Relaxed structures: PbF2

Films of PbF2 with (111) faces were cut to different thicknesses. Each has the bulk's composition, and bare surfaces. The in-plane lattice was held at the bulk's, and all atoms relaxed.

The (111) surface of PbF2 (Fm-3m), 3.4 Å film, relaxed in PBEsol (VASP):
3
Lattice="4.1669 0 0 -2.0834 3.6086 0 0 0 14.7012" pbc="T T F"
F 0 0 6.547
Pb 0 2.406 7.351
F 2.083 1.203 8.155

The (111) surface of PbF2 (Fm-3m), 13.6 Å film, relaxed in PBEsol (VASP):
12
Lattice="4.1669 0 0 -2.0834 3.6086 0 0 0 24.9083" pbc="T T F"
F 0 0 6.693
Pb 0 2.406 7.37
F 2.083 1.203 8.284
F 0 2.406 9.806
Pb 2.083 1.203 10.73
F 0 0 11.545
F 2.083 1.203 13.363
Pb 0 0 14.178
F 0 2.406 15.103
F 0 0 16.624
Pb 0 2.406 17.538
F 2.083 1.203 18.215
